Relaxed structures: Hf2CN

One point defect at a time was put into Hf2CN: C vacancy; N-on-C antisite; C-on-N antisite. The perfect cell has 28 atoms. Its lattice was held, and the atoms relaxed.

Hf2CN (R-3m), relaxed in r2SCAN (VASP):
{"group": "R-3m", "cell": {"a": 3.234, "c": 15.867}, "sites": [["C", "3a", 0, 0, 0], ["Hf", "6c", 0, 0, 0.2514], ["N", "3b", 0, 0, 0.5]]}

A neutral C vacancy in Hf2CN (R-3m), 28-atom cell, relaxed in r2SCAN (VASP):
{"group": "R-3", "cell": {"a": 8.556, "c": 15.867}, "sites": [["C", "18f", 0.0488, 0.2401, 0.6671], ["Hf", "6c", 0, 0, 0.2523], ["Hf", "18f", 0.0469, 0.2452, 0.9145], ["Hf", "18f", 0.0474, 0.2382, 0.4149], ["N", "3b", 0, 0, 0.5], ["N", "18f", 0.0465, 0.2392, 0.1671]]}

A neutral C vacancy in Hf2CN (R-3m), 28-atom cell, relaxed in PBE (VASP):
{"group": "R-3", "cell": {"a": 8.593, "c": 15.927}, "sites": [["C", "18f", 0.0488, 0.8087, 0.6672], ["Hf", "6c", 0, 0, 0.2522], ["Hf", "18f", 0.047, 0.8014, 0.9144], ["Hf", "18f", 0.0473, 0.8091, 0.4149], ["N", "3b", 0, 0, 0.5], ["N", "18f", 0.0464, 0.8074, 0.167]]}

A neutral N-on-C antisite in Hf2CN (R-3m), 28-atom cell, relaxed in r2SCAN (VASP):
{"group": "R-3", "cell": {"a": 8.556, "c": 15.867}, "sites": [["C", "18f", 0.0488, 0.24, 0.6668], ["Hf", "6c", 0, 0, 0.2523], ["Hf", "18f", 0.0473, 0.2403, 0.9179], ["Hf", "18f", 0.0479, 0.238, 0.4151], ["N", "3a", 0, 0, 0], ["N", "3b", 0, 0, 0.5], ["N", "18f", 0.0459, 0.237, 0.1664]]}

A neutral N-on-C antisite in Hf2CN (R-3m), 28-atom cell, relaxed in PBE (VASP):
{"group": "R-3", "cell": {"a": 8.593, "c": 15.927}, "sites": [["C", "18f", 0.0486, 0.8089, 0.6668], ["Hf", "6c", 0, 0, 0.252], ["Hf", "18f", 0.0473, 0.8072, 0.9178], ["Hf", "18f", 0.0478, 0.8098, 0.4152], ["N", "3a", 0, 0, 0], ["N", "3b", 0, 0, 0.5], ["N", "18f", 0.046, 0.8088, 0.1665]]}

A neutral C-on-N antisite in Hf2CN (R-3m), 28-atom cell, relaxed in r2SCAN (VASP):
{"group": "R-3", "cell": {"a": 8.556, "c": 15.867}, "sites": [["C", "3a", 0, 0, 0], ["C", "3b", 0, 0, 0.5], ["C", "18f", 0.0486, 0.2388, 0.167], ["Hf", "6c", 0, 0, 0.2485], ["Hf", "18f", 0.0479, 0.2383, 0.418], ["Hf", "18f", 0.0482, 0.2373, 0.9162], ["N", "18f", 0.0464, 0.2362, 0.6668]]}

A neutral C-on-N antisite in Hf2CN (R-3m), 28-atom cell, relaxed in PBE (VASP):
{"group": "R-3", "cell": {"a": 8.593, "c": 15.927}, "sites": [["C", "3a", 0, 0, 0], ["C", "3b", 0, 0, 0.5], ["C", "18f", 0.0485, 0.8098, 0.667], ["Hf", "6c", 0, 0, 0.2514], ["Hf", "18f", 0.0479, 0.8096, 0.918], ["Hf", "18f", 0.0481, 0.8107, 0.4162], ["N", "18f", 0.0466, 0.8101, 0.1668]]}
